ZrTi3SO7 (Cm)

This crystal was built from ZrTi3O8 (Cm; itself made from TiO2 by substitution) by replacing 12.5% of the O by S in an ordered pattern.

How was it computed?
VASP relaxed the cell in PBEsol, with PBE PAW potentials (O, S, Ti_sv, Zr_sv), a 520 eV cutoff, Gaussian smearing of 0.02 eV. That geometry also served for r2SCAN (VASP). A copy was also relaxed with the machine-learned potential SevenNet-0+D3(BJ).

Computing times, on virtual CPUs of a shared server
Method | k-points | One run
PBEsol (VASP) | 7×7×3 | 3.9 min on 2 CPUs
r2SCAN (VASP) | 7×7×3 | 5 min on 4 CPUs
SevenNet-0+D3(BJ) | n/a | under 1 s on 1 CPU
One run is the wall time to compute the 12-atom cell from scratch, at fixed geometry with those k-points, plus any analysis of its bands, orbitals and charges, which differs between methods.

A machine-learned potential finds that this structure, once disturbed, distorts and gains at least 26 meV per atom. The formation energy's elemental references include the S8 molecule.

Where are the atoms?
The crystal is monoclinic, Cm (No. 8), with a = 10.654 Å, b = 3.986 Å, c = 7.952 Å, β = 112.5°. Its sites are S 2a (0.5131, 0, 0.095); O 2a (0.7977, 0, 0.880), 2a (0.9626, 0, 0.260), 2a (0.2097, 0, 0.599), 2a (0.5520, 0, 0.529), 2a (0.7980, 0, 0.409), 2a (0.9634, 0, 0.719), 2a (0.1969, 0, 0.065); Ti 2a (0.9927, 0, 0.954), 2a (0.0119, 0, 0.503), 2a (0.7440, 0, 0.611); Zr 2a (0.7578, 0, 0.126).

What is known of its stability?
At 0 K, SevenNet-0+D3(BJ) finds it unstable, with imaginary vibration at the zone centre (down to 89i cm⁻¹).

What does the calculation predict?
Property | Method and value
Band gap (eV) | PBEsol gives 1.81, r2SCAN gives 2.14
Formation energy (eV/atom) | PBEsol gives −2.877, SevenNet-0+D3(BJ) gives −2.828
Volume per atom (Å³) | PBEsol gives 13.00, SevenNet-0+D3(BJ) gives 13.26
Harmonic-mean electron mass (m_e) | PBEsol gives 1.650

In PBEsol the gap is indirect; the valence edge is mainly S p and O p; the conduction edge is mainly Ti d.